Relaxed structures: Co

In pure Co, every Co atom was replaced by Fe, Ag or Ir. Each began in the structure of Co, and the atoms and the lattice relaxed within its symmetry.

Co (P63/mmc), spin-polarized, relaxed in r2SCAN+rVV10 (VASP):
{"group": "P6_3/mmc", "cell": {"a": 2.467, "c": 8.041}, "sites": [["Co", "2a", 0, 0, 0], ["Co", "2c", "1/3", "2/3", 0.25]]}

Co (P63/mmc), spin-polarized, relaxed in PW91 (SIESTA):
{"group": "P6_3/mmc", "cell": {"a": 2.49, "c": 8.095}, "sites": [["Co", "2a", 0, 0, 0], ["Co", "2c", "1/3", "2/3", 0.25]]}

Fe (P63/mmc), relaxed in r2SCAN+rVV10 (VASP) (doubtful):
{"group": "P6_3/mmc", "cell": {"a": 2.418, "c": 7.785}, "sites": [["Fe", "2a", 0, 0, 0], ["Fe", "2c", "1/3", "2/3", 0.25]]}

Ag (P63/mmc), relaxed in PW91 (SIESTA):
{"group": "P6_3/mmc", "cell": {"a": 2.943, "c": 9.577}, "sites": [["Ag", "2a", 0, 0, 0], ["Ag", "2c", "1/3", "2/3", 0.25]]}

Ir (P63/mmc), relaxed in r2SCAN+rVV10 (VASP):
{"group": "P6_3/mmc", "cell": {"a": 2.722, "c": 8.885}, "sites": [["Ir", "2a", 0, 0, 0], ["Ir", "2c", "1/3", "2/3", 0.25]]}
